Relaxed structures: AgAlSe2

Biaxial strain was applied to AgAlSe2 in the (001) plane. Positive strain is tensile. The atoms and the rest of the lattice relaxed, so that the only stress is the imposed one.

AgAlSe2 (P-4m2), relaxed in PBEsol+D3(BJ) (GPAW):
{"group": "P-4m2", "cell": {"a": 3.904, "c": 6.136}, "sites": [["Ag", "1a", 0, 0, 0], ["Al", "1c", 0.5, 0.5, 0.5], ["Se", "2g", 0, 0.5, 0.2727]]}

AgAlSe2 (P-4m2), relaxed in r2SCAN+SOC (VASP):
{"group": "P-4m2", "cell": {"a": 3.939, "c": 6.326}, "sites": [["Ag", "1a", 0, 0, 0], ["Al", "1c", 0.5, 0.5, 0.5], ["Se", "2g", 0, 0.5, 0.2798]]}

AgAlSe2 (P-4m2), -1.5% biaxial strain in the (001) plane, relaxed in r2SCAN (VASP):
{"group": "P-4m2", "cell": {"a": 3.879, "c": 6.441}, "sites": [["Ag", "1a", 0, 0, 0], ["Al", "1c", 0.5, 0.5, 0.5], ["Se", "2g", 0, 0.5, 0.2802]]}

AgAlSe2 (P-4m2), -1.5% biaxial strain in the (001) plane, relaxed in PBEsol+D3(BJ) (GPAW):
{"group": "P-4m2", "cell": {"a": 3.845, "c": 6.255}, "sites": [["Ag", "1a", 0, 0, 0], ["Al", "1c", 0.5, 0.5, 0.5], ["Se", "2g", 0, 0.5, 0.2731]]}

AgAlSe2 (P-4m2), -1.5% biaxial strain in the (001) plane, relaxed in r2SCAN+SOC (VASP):
{"group": "P-4m2", "cell": {"a": 3.88, "c": 6.438}, "sites": [["Ag", "1a", 0, 0, 0], ["Al", "1c", 0.5, 0.5, 0.5], ["Se", "2g", 0, 0.5, 0.2801]]}

AgAlSe2 (P-4m2), -0.75% biaxial strain in the (001) plane, relaxed in r2SCAN (VASP):
{"group": "P-4m2", "cell": {"a": 3.909, "c": 6.385}, "sites": [["Ag", "1a", 0, 0, 0], ["Al", "1c", 0.5, 0.5, 0.5], ["Se", "2g", 0, 0.5, 0.28]]}

AgAlSe2 (P-4m2), -0.75% biaxial strain in the (001) plane, relaxed in PBEsol (VASP):
{"group": "P-4m2", "cell": {"a": 3.919, "c": 6.238}, "sites": [["Ag", "1a", 0, 0, 0], ["Al", "1c", 0.5, 0.5, 0.5], ["Se", "2g", 0, 0.5, 0.2737]]}

AgAlSe2 (P-4m2), -0.75% biaxial strain in the (001) plane, relaxed in PBEsol+D3(BJ) (GPAW):
{"group": "P-4m2", "cell": {"a": 3.874, "c": 6.196}, "sites": [["Ag", "1a", 0, 0, 0], ["Al", "1c", 0.5, 0.5, 0.5], ["Se", "2g", 0, 0.5, 0.2729]]}

AgAlSe2 (P-4m2), -0.75% biaxial strain in the (001) plane, relaxed in r2SCAN+SOC (VASP):
{"group": "P-4m2", "cell": {"a": 3.91, "c": 6.382}, "sites": [["Ag", "1a", 0, 0, 0], ["Al", "1c", 0.5, 0.5, 0.5], ["Se", "2g", 0, 0.5, 0.2799]]}

AgAlSe2 (P-4m2), +0.75% biaxial strain in the (001) plane, relaxed in r2SCAN (VASP):
{"group": "P-4m2", "cell": {"a": 3.968, "c": 6.272}, "sites": [["Ag", "1a", 0, 0, 0], ["Al", "1c", 0.5, 0.5, 0.5], ["Se", "2g", 0, 0.5, 0.2798]]}

AgAlSe2 (P-4m2), +0.75% biaxial strain in the (001) plane, relaxed in PBEsol (VASP):
{"group": "P-4m2", "cell": {"a": 3.978, "c": 6.119}, "sites": [["Ag", "1a", 0, 0, 0], ["Al", "1c", 0.5, 0.5, 0.5], ["Se", "2g", 0, 0.5, 0.2733]]}

AgAlSe2 (P-4m2), +0.75% biaxial strain in the (001) plane, relaxed in PBEsol+D3(BJ) (GPAW):
{"group": "P-4m2", "cell": {"a": 3.933, "c": 6.074}, "sites": [["Ag", "1a", 0, 0, 0], ["Al", "1c", 0.5, 0.5, 0.5], ["Se", "2g", 0, 0.5, 0.2725]]}

AgAlSe2 (P-4m2), +0.75% biaxial strain in the (001) plane, relaxed in r2SCAN+SOC (VASP):
{"group": "P-4m2", "cell": {"a": 3.969, "c": 6.269}, "sites": [["Ag", "1a", 0, 0, 0], ["Al", "1c", 0.5, 0.5, 0.5], ["Se", "2g", 0, 0.5, 0.2797]]}

AgAlSe2 (P-4m2), +1.5% biaxial strain in the (001) plane, relaxed in r2SCAN (VASP):
{"group": "P-4m2", "cell": {"a": 3.997, "c": 6.214}, "sites": [["Ag", "1a", 0, 0, 0], ["Al", "1c", 0.5, 0.5, 0.5], ["Se", "2g", 0, 0.5, 0.2796]]}

AgAlSe2 (P-4m2), +1.5% biaxial strain in the (001) plane, relaxed in PBEsol+D3(BJ) (GPAW):
{"group": "P-4m2", "cell": {"a": 3.962, "c": 6.012}, "sites": [["Ag", "1a", 0, 0, 0], ["Al", "1c", 0.5, 0.5, 0.5], ["Se", "2g", 0, 0.5, 0.2723]]}

AgAlSe2 (P-4m2), +1.5% biaxial strain in the (001) plane, relaxed in r2SCAN+SOC (VASP):
{"group": "P-4m2", "cell": {"a": 3.998, "c": 6.211}, "sites": [["Ag", "1a", 0, 0, 0], ["Al", "1c", 0.5, 0.5, 0.5], ["Se", "2g", 0, 0.5, 0.2795]]}

AgAlSe2 (P-4m2), +1.5% biaxial strain in the (001) plane, other dimensions held, relaxed in r2SCAN (VASP):
{"group": "P-4m2", "cell": {"a": 3.997, "c": 6.329}, "sites": [["Ag", "1a", 0, 0, 0], ["Al", "1c", 0.5, 0.5, 0.5], ["Se", "2g", 0, 0.5, 0.2807]]}

AgAlSe2 (P-4m2), +1.5% biaxial strain in the (001) plane, other dimensions held, relaxed in PBEsol (VASP):
{"group": "P-4m2", "cell": {"a": 4.008, "c": 6.179}, "sites": [["Ag", "1a", 0, 0, 0], ["Al", "1c", 0.5, 0.5, 0.5], ["Se", "2g", 0, 0.5, 0.274]]}

AgAlSe2 (P-4m2), +1.5% biaxial strain in the (001) plane, other dimensions held, relaxed in PBEsol+D3(BJ) (GPAW):
{"group": "P-4m2", "cell": {"a": 3.962, "c": 6.135}, "sites": [["Ag", "1a", 0, 0, 0], ["Al", "1c", 0.5, 0.5, 0.5], ["Se", "2g", 0, 0.5, 0.2731]]}

AgAlSe2 (P-4m2), +1.5% biaxial strain in the (001) plane, other dimensions held, relaxed in r2SCAN+SOC (VASP):
{"group": "P-4m2", "cell": {"a": 3.998, "c": 6.326}, "sites": [["Ag", "1a", 0, 0, 0], ["Al", "1c", 0.5, 0.5, 0.5], ["Se", "2g", 0, 0.5, 0.2806]]}
